Monoclinic Ti7Fe5Co from first principles

This crystal was derived from Ti7Co6 (R-3m) by replacing 83.3% of the Co by Fe in an ordered pattern.

The DFT code relaxed the cell in PBEsol, with the DFT code's soft PAW datasets, plane waves to 420 eV, Gaussian smearing of 0.1 eV. A copy was also relaxed with the machine-learned potential SevenNet-0.

Computing times, on virtual CPUs of a shared AMD EPYC server
Method | k-points | One run
PBEsol | 8×8×8 | 2.2 min on 8 CPUs
r2SCAN | 8×8×8 | 2.3 min on 6 CPUs
SevenNet-0 | n/a | under 1 s on 1 CPU
One run is the wall time to compute the 13-atom cell from scratch, at fixed geometry with those k-points, plus any analysis of its bands, orbitals and charges, which differs between methods.

Bulk Ti7Fe5Co was computed with parallel spins. At its relaxed geometry under PBEsol, the lower of two antiparallel starts ends within 15 meV per magnetic atom, so the true order is left open.

Property | Method and value
Formation energy (eV/atom) | PBEsol gives −0.296, SevenNet-0 gives −0.344
Spin moment per atom (μB) | PBEsol gives 0.33
Volume per atom (Å³) | PBEsol gives 13.17, SevenNet-0 gives 13.46
Bulk modulus (GPa) | SevenNet-0 gives 121

It has no band gap in PBEsol, and the states at the Fermi level are mainly Ti d and Fe d. The hybrid HSE06 in a DFT program has no result, as its electronic state failed the program's own checks. The hybrid HISS in a DFT program has no result, as its electronic state failed the program's own checks.

At 0 K, SevenNet-0 finds no imaginary vibration in a supercell of 52 atoms. Its PBEsol energy of mixing from Ti7Co6 and Ti7Fe6 in the R-3m structure is +8 meV/atom.

{"space_group": "Cm (No. 8)", "abc_angstrom": [8.388, 4.798, 8.963], "angles": [90, 108.36, 90], "sites": [["Ti", "2a", 0.9987, 0, 0.996], ["Ti", "2a", 0.1681, 0, 0.5022], ["Ti", "2a", 0.8341, 0, 0.4978], ["Ti", "2a", 0.3488, 0, 0.0457], ["Ti", "2a", 0.6528, 0, 0.957], ["Ti", "2a", 0.4523, 0, 0.3541], ["Ti", "2a", 0.55, 0, 0.6526], ["Fe", "4b", 0.1614, 0.2535, 0.2296], ["Fe", "4b", 0.3366, 0.2437, 0.7683], ["Fe", "2a", 0.9077, 0, 0.2302], ["Co", "2a", 0.0917, 0, 0.7687]]}